Relaxed structures: TiS

In TiS, one Ti atom in 18 was replaced by Fe or Co. All runs used one cell of 36 atoms, in which the atoms and the lattice relaxed.

Fe substituting for Ti in TiS (P63/mmc), 1 in 18, spin-polarized, relaxed in r2SCAN (doubtful: the cells may be in different spin or electronic states, so their differences needn't come from the stated change):
{"group": "R-3m", "cell": {"a": 9.935, "c": 19.022}, "sites": [["Fe", "3a", 0, 0, 0], ["S", "18h", 0.1105, 0.5553, 0.5847], ["S", "18h", 0.1105, 0.2211, 0.2492], ["S", "18h", 0.1109, 0.5554, 0.2497], ["Ti", "3b", 0, 0, 0.5], ["Ti", "6c", 0, 0, 0.1648], ["Ti", "6c", 0, 0, 0.3334], ["Ti", "18f", 0, 0.338, 0], ["Ti", "18g", 0, 0.3375, 0.5]]}

Fe substituting for Ti in TiS (P63/mmc), 1 in 18, spin-polarized, relaxed in PBEsol:
{"group": "R-3m", "cell": {"a": 9.647, "c": 19.066}, "sites": [["Fe", "3a", 0, 0, 0], ["S", "18h", 0.1108, 0.2217, 0.9175], ["S", "18h", 0.1108, 0.2217, 0.2495], ["S", "18h", 0.1109, 0.2218, 0.5834], ["Ti", "3b", 0, 0, 0.5], ["Ti", "6c", 0, 0, 0.165], ["Ti", "6c", 0, 0, 0.3333], ["Ti", "18f", 0, 0.3361, 0], ["Ti", "18g", 0, 0.3357, 0.5]]}

Fe substituting for Ti in TiS (P63/mmc), 1 in 18, spin-polarized, relaxed in r2SCAN+rVV10 (doubtful: the cells may be in different spin or electronic states, so their differences needn't come from the stated change):
{"group": "R-3m", "cell": {"a": 9.869, "c": 19.033}, "sites": [["Fe", "3a", 0, 0, 0], ["S", "18h", 0.1106, 0.2212, 0.2493], ["S", "18h", 0.1106, 0.5553, 0.5846], ["S", "18h", 0.111, 0.5555, 0.2497], ["Ti", "3b", 0, 0, 0.5], ["Ti", "6c", 0, 0, 0.1649], ["Ti", "6c", 0, 0, 0.3334], ["Ti", "18f", 0, 0.3377, 0], ["Ti", "18g", 0, 0.3371, 0.5]]}

Co substituting for Ti in TiS (P63/mmc), 1 in 18, spin-polarized, relaxed in r2SCAN (doubtful: the cells may be in different spin or electronic states, so their differences needn't come from the stated change):
{"group": "R-3m", "cell": {"a": 9.993, "c": 18.912}, "sites": [["Co", "3a", 0, 0, 0], ["S", "18h", 0.1091, 0.5546, 0.5858], ["S", "18h", 0.1102, 0.2204, 0.2485], ["S", "18h", 0.111, 0.222, 0.5829], ["Ti", "3b", 0, 0, 0.5], ["Ti", "6c", 0, 0, 0.1632], ["Ti", "6c", 0, 0, 0.3331], ["Ti", "18f", 0, 0.3415, 0], ["Ti", "18g", 0, 0.3378, 0.5]]}

Co substituting for Ti in TiS (P63/mmc), 1 in 18, spin-polarized, relaxed in PBEsol:
{"group": "R-3m", "cell": {"a": 9.666, "c": 18.99}, "sites": [["Co", "3a", 0, 0, 0], ["S", "18h", 0.1105, 0.221, 0.2491], ["S", "18h", 0.1109, 0.2217, 0.5833], ["S", "18h", 0.111, 0.2219, 0.9183], ["Ti", "3b", 0, 0, 0.5], ["Ti", "6c", 0, 0, 0.1636], ["Ti", "6c", 0, 0, 0.3332], ["Ti", "18f", 0, 0.3383, 0], ["Ti", "18g", 0, 0.3368, 0.5]]}

Co substituting for Ti in TiS (P63/mmc), 1 in 18, spin-polarized, relaxed in r2SCAN+rVV10 (doubtful: the cells may be in different spin or electronic states, so their differences needn't come from the stated change):
{"group": "R-3m", "cell": {"a": 9.927, "c": 18.92}, "sites": [["Co", "3a", 0, 0, 0], ["S", "18h", 0.1093, 0.5546, 0.5857], ["S", "18h", 0.1102, 0.2204, 0.2485], ["S", "18h", 0.111, 0.222, 0.5829], ["Ti", "3b", 0, 0, 0.5], ["Ti", "6c", 0, 0, 0.1633], ["Ti", "6c", 0, 0, 0.3332], ["Ti", "18f", 0, 0.3413, 0], ["Ti", "18g", 0, 0.3376, 0.5]]}
